Relaxed structures: AgAlTe2

In AgAlTe2, one Ag atom in 10 was replaced by Be, Gd or Lu. All runs used one cell of 40 atoms, in which the atoms and the lattice relaxed.

Be substituting for Ag in AgAlTe2 (I-42d), 1 in 10, relaxed in PBEsol:
{"group": "I-4", "cell": {"a": 13.943, "c": 12.197}, "sites": [["Ag", "2a", 0, 0, 0], ["Ag", "8g", 0.0942, 0.1978, 0.7464], ["Ag", "8g", 0.0969, 0.6963, 0.4936], ["Al", "2b", 0, 0, 0.5], ["Al", "2d", 0, 0.5, 0.75], ["Al", "8g", 0.0953, 0.6988, 0.0028], ["Al", "8g", 0.1025, 0.2036, 0.2454], ["Be", "2c", 0, 0.5, 0.25], ["Te", "8g", 0.0462, 0.3525, 0.874], ["Te", "8g", 0.0468, 0.845, 0.1266], ["Te", "8g", 0.0528, 0.3609, 0.3625], ["Te", "8g", 0.0597, 0.8554, 0.6211], ["Te", "8g", 0.2432, 0.7474, 0.8788]]}

Gd substituting for Ag in AgAlTe2 (I-42d), 1 in 10, spin-polarized, relaxed in PBEsol:
{"group": "I-4", "cell": {"a": 14.202, "c": 12.131}, "sites": [["Ag", "2a", 0, 0, 0], ["Ag", "8g", 0.1022, 0.2022, 0.7508], ["Ag", "8g", 0.104, 0.6994, 0.4995], ["Al", "2b", 0, 0, 0.5], ["Al", "2d", 0, 0.5, 0.75], ["Al", "8g", 0.0993, 0.7044, 0.9968], ["Al", "8g", 0.1004, 0.1914, 0.2498], ["Gd", "2c", 0, 0.5, 0.25], ["Te", "8g", 0.0438, 0.354, 0.8751], ["Te", "8g", 0.0478, 0.8455, 0.1258], ["Te", "8g", 0.0481, 0.8536, 0.6231], ["Te", "8g", 0.0612, 0.334, 0.3839], ["Te", "8g", 0.2425, 0.7557, 0.8724]]}

Lu substituting for Ag in AgAlTe2 (I-42d), 1 in 10, spin-polarized, relaxed in PBEsol:
{"group": "I-4", "cell": {"a": 14.141, "c": 12.19}, "sites": [["Ag", "2a", 0, 0, 0], ["Ag", "8g", 0.1001, 0.2009, 0.7501], ["Ag", "8g", 0.103, 0.6978, 0.4976], ["Al", "2b", 0, 0, 0.5], ["Al", "2d", 0, 0.5, 0.75], ["Al", "8g", 0.0984, 0.704, 0.9973], ["Al", "8g", 0.1013, 0.1929, 0.2488], ["Lu", "2c", 0, 0.5, 0.25], ["Te", "8g", 0.0442, 0.3536, 0.8745], ["Te", "8g", 0.0474, 0.8455, 0.1261], ["Te", "8g", 0.0502, 0.8533, 0.6213], ["Te", "8g", 0.0598, 0.3404, 0.3787], ["Te", "8g", 0.2428, 0.7536, 0.873]]}
